Relaxed structures: CdGa2S4

In CdGa2S4, a fraction x of the Ga atoms was replaced by Al. Every composition used one cell of 7 atoms with 2 of these sites, and the atoms and the lattice relaxed.

CdAlGaS4 (I-4), relaxed in LDA (ABINIT):
{"group": "I-4", "cell": {"a": 5.444, "c": 10.037}, "sites": [["Al", "2d", 0, 0.5, 0.75], ["Cd", "2a", 0, 0, 0], ["Ga", "2b", 0, 0, 0.5], ["S", "8g", 0.2291, 0.7653, 0.361]]}

CdAl2S4 (I-4), relaxed in LDA (ABINIT):
{"group": "I-4", "cell": {"a": 5.437, "c": 10.075}, "sites": [["Al", "2b", 0, 0, 0.5], ["Al", "2d", 0, 0.5, 0.75], ["Cd", "2a", 0, 0, 0], ["S", "8g", 0.2295, 0.7687, 0.3629]]}
